Relaxed structures: HfSiO4

Biaxial strain was applied to HfSiO4 in the (001) plane. Positive strain is tensile. The atoms and the rest of the lattice relaxed, so that the only stress is the imposed one.

HfSiO4 (I41/amd), +1% biaxial strain in the (001) plane, relaxed in r2SCAN (our DFT code):
{"group": "I4_1/amd", "origin": 2, "cell": {"a": 6.648, "c": 5.936}, "sites": [["Hf", "4b", 0, 0.25, 0.375], ["O", "16h", 0, 0.0662, 0.6942], ["Si", "4a", 0, 0.25, 0.875]]}

HfSiO4 (I41/amd), +1% biaxial strain in the (001) plane, relaxed in LDA (VASP):
{"group": "I4_1/amd", "origin": 2, "cell": {"a": 6.578, "c": 5.893}, "sites": [["Hf", "4b", 0, 0.25, 0.375], ["O", "16h", 0, 0.0651, 0.6916], ["Si", "4a", 0, 0.25, 0.875]]}

HfSiO4 (I41/amd), +2% biaxial strain in the (001) plane, relaxed in r2SCAN (our DFT code):
{"group": "I4_1/amd", "origin": 2, "cell": {"a": 6.714, "c": 5.903}, "sites": [["Hf", "4b", 0, 0.25, 0.375], ["O", "16h", 0, 0.0672, 0.6936], ["Si", "4a", 0, 0.25, 0.875]]}

HfSiO4 (I41/amd), +2% biaxial strain in the (001) plane, relaxed in PBEsol (our DFT code):
{"group": "I4_1/amd", "origin": 2, "cell": {"a": 6.714, "c": 5.898}, "sites": [["Hf", "4b", 0, 0.25, 0.375], ["O", "16h", 0, 0.0669, 0.6919], ["Si", "4a", 0, 0.25, 0.875]]}

HfSiO4 (I41/amd), +2% biaxial strain in the (001) plane, relaxed in LDA (VASP):
{"group": "I4_1/amd", "origin": 2, "cell": {"a": 6.644, "c": 5.86}, "sites": [["Hf", "4b", 0, 0.25, 0.375], ["O", "16h", 0, 0.0659, 0.6911], ["Si", "4a", 0, 0.25, 0.875]]}

HfSiO4 (I41/amd), +3% biaxial strain in the (001) plane, relaxed in LDA (VASP):
{"group": "I4_1/amd", "origin": 2, "cell": {"a": 6.709, "c": 5.831}, "sites": [["Hf", "4b", 0, 0.25, 0.375], ["O", "16h", 0, 0.0668, 0.6905], ["Si", "4a", 0, 0.25, 0.875]]}

HfSiO4 (I41/amd), +3% biaxial strain in the (001) plane, relaxed in r2SCAN+D3(BJ) (our DFT code):
{"group": "I4_1/amd", "origin": 2, "cell": {"a": 6.763, "c": 5.863}, "sites": [["Hf", "4b", 0, 0.25, 0.375], ["O", "16h", 0, 0.068, 0.693], ["Si", "4a", 0, 0.25, 0.875]]}

HfSiO4 (I41/amd), +3% biaxial strain in the (001) plane, other dimensions held, relaxed in LDA (VASP):
{"group": "I4_1/amd", "origin": 2, "cell": {"a": 6.709, "c": 5.928}, "sites": [["Hf", "4b", 0, 0.25, 0.375], ["O", "16h", 0, 0.0673, 0.6904], ["Si", "4a", 0, 0.25, 0.875]]}
